Relaxed structures: MgSc3Pd12

One point defect at a time was put into MgSc3Pd12: Mg-on-Pd antisite (site 1 of 5); Pd vacancy (site 2 of 5); Pd vacancy (site 4 of 5). The perfect cell has 32 atoms. Its lattice was held, and the atoms relaxed.

MgSc3Pd12 (P4/mmm), relaxed in r2SCAN:
{"group": "P4/mmm", "cell": {"a": 3.965, "c": 15.852}, "sites": [["Mg", "1b", 0, 0, 0.5], ["Pd", "1c", 0.5, 0.5, 0], ["Pd", "1d", 0.5, 0.5, 0.5], ["Pd", "2h", 0.5, 0.5, 0.2504], ["Pd", "4i", 0, 0.5, 0.1255], ["Pd", "4i", 0, 0.5, 0.3762], ["Sc", "1a", 0, 0, 0], ["Sc", "2g", 0, 0, 0.2526]]}

MgSc3Pd12 (P4/mmm), relaxed in PBEsol:
{"group": "P4/mmm", "cell": {"a": 3.934, "c": 15.733}, "sites": [["Mg", "1b", 0, 0, 0.5], ["Pd", "1c", 0.5, 0.5, 0], ["Pd", "1d", 0.5, 0.5, 0.5], ["Pd", "2h", 0.5, 0.5, 0.2505], ["Pd", "4i", 0, 0.5, 0.1254], ["Pd", "4i", 0, 0.5, 0.376], ["Sc", "1a", 0, 0, 0], ["Sc", "2g", 0, 0, 0.2519]]}

A neutral Mg-on-Pd antisite (site 1 of 5) in MgSc3Pd12 (P4/mmm), 32-atom cell, relaxed in r2SCAN:
{"group": "I4/mmm", "cell": {"a": 5.607, "c": 31.704}, "sites": [["Mg", "2a", 0, 0, 0], ["Mg", "4d", 0, 0.5, 0.25], ["Pd", "2b", 0, 0, 0.5], ["Pd", "4e", 0, 0, 0.1237], ["Pd", "4e", 0, 0, 0.2501], ["Pd", "4e", 0, 0, 0.3756], ["Pd", "16m", 0.2497, 0.2497, 0.061], ["Pd", "16m", 0.2497, 0.2497, 0.1875], ["Sc", "4c", 0, 0.5, 0], ["Sc", "8g", 0, 0.5, 0.1263]]}

A neutral Mg-on-Pd antisite (site 1 of 5) in MgSc3Pd12 (P4/mmm), 32-atom cell, relaxed in PBEsol:
{"group": "I4/mmm", "cell": {"a": 5.564, "c": 31.466}, "sites": [["Mg", "2a", 0, 0, 0], ["Mg", "4d", 0, 0.5, 0.25], ["Pd", "2b", 0, 0, 0.5], ["Pd", "4e", 0, 0, 0.124], ["Pd", "4e", 0, 0, 0.25], ["Pd", "4e", 0, 0, 0.3753], ["Pd", "16m", 0.2498, 0.2498, 0.1876], ["Pd", "16m", 0.25, 0.25, 0.4387], ["Sc", "4c", 0, 0.5, 0], ["Sc", "8g", 0, 0.5, 0.1262]]}

A neutral Pd vacancy (site 2 of 5) in MgSc3Pd12 (P4/mmm), 32-atom cell, relaxed in r2SCAN:
{"group": "I4/mmm", "cell": {"a": 5.607, "c": 31.704}, "sites": [["Mg", "4c", 0, 0.5, 0], ["Pd", "2a", 0, 0, 0], ["Pd", "4e", 0, 0, 0.1236], ["Pd", "4e", 0, 0, 0.2503], ["Pd", "4e", 0, 0, 0.3759], ["Pd", "16m", 0.2471, 0.2471, 0.4393], ["Pd", "16m", 0.2494, 0.2494, 0.1869], ["Sc", "4d", 0, 0.5, 0.25], ["Sc", "8g", 0, 0.5, 0.1233]]}

A neutral Pd vacancy (site 2 of 5) in MgSc3Pd12 (P4/mmm), 32-atom cell, relaxed in PBEsol:
{"group": "I4/mmm", "cell": {"a": 5.564, "c": 31.466}, "sites": [["Mg", "4c", 0, 0.5, 0], ["Pd", "2a", 0, 0, 0], ["Pd", "4e", 0, 0, 0.1238], ["Pd", "4e", 0, 0, 0.2504], ["Pd", "4e", 0, 0, 0.3758], ["Pd", "16m", 0.2475, 0.2475, 0.4389], ["Pd", "16m", 0.2493, 0.2493, 0.187], ["Sc", "4d", 0, 0.5, 0.25], ["Sc", "8g", 0, 0.5, 0.1237]]}

A neutral Pd vacancy (site 4 of 5) in MgSc3Pd12 (P4/mmm), 32-atom cell, relaxed in r2SCAN:
31
Lattice="-3.9649 3.9649 0 -3.9649 -3.9649 0 3.9649 0 15.8518" pbc="T T T"
Sc -3.965 -3.93 0.029
Pd -5.933 -1.982 0.047
Pd -1.997 -1.982 0.047
Sc -3.965 -0.035 0.029
Pd -5.947 0 1.986
Pd -1.982 0 1.986
Pd -3.965 1.982 1.988
Pd -2.006 -1.982 3.915
Pd -1.959 1.982 3.915
Sc -3.965 -0.026 3.978
Sc 0 0.026 3.978
Pd -3.965 -1.982 5.932
Pd -5.947 0 5.922
Pd -1.982 0 5.922
Pd -3.965 1.982 5.911
Pd -1.97 -1.982 7.908
Mg -3.965 0.002 7.913
Mg 0 -0.002 7.913
Pd -1.995 1.982 7.908
Pd 0 -1.982 9.908
Pd -1.982 0 9.895
Pd 1.982 0 9.895
Pd 0 1.982 9.883
Pd -1.989 -1.982 11.906
Sc -3.965 -0.004 11.857
Sc 0 0.004 11.857
Pd -1.976 1.982 11.906
Pd 0 -1.982 13.894
Pd -1.982 0 13.903
Pd 1.982 0 13.903
Pd 0 1.982 13.906

A neutral Pd vacancy (site 4 of 5) in MgSc3Pd12 (P4/mmm), 32-atom cell, relaxed in PBEsol:
31
Lattice="-3.9342 3.9342 0 -3.9342 -3.9342 0 3.9342 0 15.7332" pbc="T T T"
Sc -3.934 -3.892 0.036
Pd -1.97 -1.967 0.042
Sc -3.934 -0.043 0.036
Pd -1.964 1.967 0.042
Pd -5.901 0 1.971
Pd -1.967 0 1.971
Pd -3.934 1.967 1.972
Pd -1.977 -1.967 3.893
Sc -3.934 -0.035 3.932
Sc 0 0.035 3.932
Pd -1.957 1.967 3.893
Pd -3.934 -1.967 5.886
Pd -5.901 0 5.875
Pd -1.967 0 5.875
Pd -3.934 1.967 5.873
Pd -1.958 -1.967 7.85
Pd -1.977 1.967 7.85
Mg -3.934 0.001 7.852
Mg 0 -0.001 7.852
Pd 0 -1.967 9.832
Pd -1.967 0 9.823
Pd 1.967 0 9.823
Pd 0 1.967 9.812
Pd -1.972 -1.967 11.814
Sc -3.934 -0.004 11.779
Sc 0 0.004 11.779
Pd -1.962 1.967 11.814
Pd 0 -1.967 13.79
Pd -1.967 0 13.799
Pd 1.967 0 13.799
Pd 0 1.967 13.797
